Relaxed structures: NbSe2

In a sheet of NbSe2, every Se atom was replaced by O, S or Te. Each began in the structure of NbSe2, and the atoms and the in-plane lattice relaxed within its symmetry.

A sheet of NbO2, unstable to distortion according to a learned potential, relaxed in PBE (VASP):
3
Lattice="3.0646 0 0 -1.5323 2.654 0 0 0 15.6024" pbc="T T F"
O 1.532 0.885 6.709
Nb 0 0 7.801
O 0 1.769 8.894

A sheet of NbS2, held on the lattice of NbSe2, relaxed in PBE (VASP):
3
Lattice="3.4838 0 0 -1.7419 3.0171 0 0 0 16.3731" pbc="T T F"
S 1.742 1.006 6.694
Nb 0 0 8.187
S 0 2.011 9.679
